Trigonal Fe3Co3O8 from first principles

The starting structure is that of Cr3Mn3O8 (Cm), with Cr replaced by Fe, and Mn replaced by Co.

VASP relaxed the atoms and the lattice in PBE+U, with PBE PAW potentials (O, Fe_pv, Co), a 520 eV cutoff, Gaussian smearing of 0.05 eV, U = 5.3 eV on Fe d, U = 3.32 eV on Co d and 4×4×4 k-points along the computed cell's own vectors. r2SCAN was run once at that geometry, with no U, from the same starting spins. The spins are collinear and spin–orbit coupling is left out, so no moment has an orbital part. An atom's moment is the part within a sphere round it, so the atoms' moments needn't add up to the cell's. In a test, such moments on V to Ni lay typically 0.2 to 0.4 μB from measured ordered moments. In a test, a search of spin orders like the one below ended with antiparallel spins for three in four known antiferromagnets, and with parallel ones for seven in eight ferromagnets.

Computing times, on virtual CPUs of a shared Intel Xeon server
Method | k-points | Work | Runs | Total CPU time
PBE+U (VASP) | 4×4×4 | 1 cell of 28 atoms, relaxed | 14 | 20 h
r2SCAN (VASP) | 4×4×4 | 1 cell of 28 atoms, fixed geometry | 1 | 1.9 h
A total includes any relaxation, mostly from another method's geometry, and further runs for band edges, spin states, other properties or references, whose cells and meshes can differ.

The PBE+U formation energy is against the pure elements, each relaxed by the same method but with no U on Fe or Co. It includes the fitted corrections of Wang et al. (2021) that the Materials Project uses: −0.687 eV for each O, −2.256 eV for each Fe and −1.638 eV for each Co. In a test on known compounds, such values lay typically 0.05 eV per atom from measured enthalpies, and over 0.18 in one case of ten. It doesn't show whether the crystal is stable against other compounds.

The crystal is trigonal (R-3m). Its 28-atom cell in JSON:
{"lattice_angstrom": [[5.1735, -2.9872, 0.0764], [5.1735, 2.9872, 0.0764], [-3.5917, 0.0, 9.6115]], "species": ["O", "O", "O", "O", "O", "O", "O", "O", "O", "O", "O", "O", "O", "O", "O", "O", "Fe", "Fe", "Fe", "Fe", "Fe", "Fe", "Co", "Co", "Co", "Co", "Co", "Co"], "fractional": [[0.6302, 0.6302, 0.8906], [0.1302, 0.1302, 0.3906], [0.3698, 0.3698, 0.1094], [0.8698, 0.8698, 0.6094], [0.859, 0.859, 0.1251], [0.359, 0.359, 0.6251], [0.859, 0.4072, 0.1251], [0.359, 0.9072, 0.6251], [0.4072, 0.859, 0.1251], [0.9072, 0.359, 0.6251], [0.141, 0.141, 0.8749], [0.641, 0.641, 0.3749], [0.141, 0.5928, 0.8749], [0.641, 0.0928, 0.3749], [0.5928, 0.141, 0.8749], [0.0928, 0.641, 0.3749], [0.5, 0.5, 0.0], [0.0, 0.0, 0.5], [0.5, 0.0, 0.0], [0.0, 0.5, 0.5], [0.0, 0.5, 0.0], [0.5, 0.0, 0.5], [0.25, 0.25, 0.75], [0.75, 0.75, 0.25], [0.563, 0.563, 0.6891], [0.937, 0.937, 0.8109], [0.437, 0.437, 0.3109], [0.063, 0.063, 0.1891]]}

Spin moments in μB, in the same order of atoms:
PBE+U: 0.21 0.21 0.21 0.21 0.13 0.13 0.13 0.13 0.13 0.13 0.13 0.13 0.13 0.13 0.13 0.13 4.27 4.27 4.27 4.27 4.27 4.27 −0.02 −0.02 −2.61 −2.61 −2.61 −2.61
r2SCAN: 0.26 0.26 0.26 0.26 0.16 0.16 0.16 0.16 0.16 0.16 0.16 0.16 0.16 0.16 0.16 0.16 4.09 4.09 4.09 4.09 4.09 4.09 0.05 0.05 −2.50 −2.50 −2.50 −2.50

Property | Method and value
Net spin moment of the 28-atom cell | PBE+U gives 18.00 μB, r2SCAN gives 18.00 μB
Formation energy | PBE+U gives −1.554 eV/atom
Volume | PBE+U gives 10.67 Å³ per atom

In PBE+U the state given has antiparallel spins that don't cancel, and a gap at the computed k-points. Its spins started with sizes of 5 μB on Fe and 0.6 μB on some of the Co. The crystal was first relaxed from a start with parallel spins, and two other patterns of signs were then tried at that geometry. The lower lay 76 meV per atom of Co or Fe below the first state, so it was relaxed in its turn and is the one given. The first had parallel spins, with a net moment of 42.00 μB for this cell. An order that wasn't tried may lie lower. The relaxation kept the symmetry of the atoms and their starting spins. Any distortions of under 0.02 Å were then averaged out. The crystal started in the space group C2/m and ended in R-3m. That change may belong to this one state at 0 K, and need not be seen in a sample.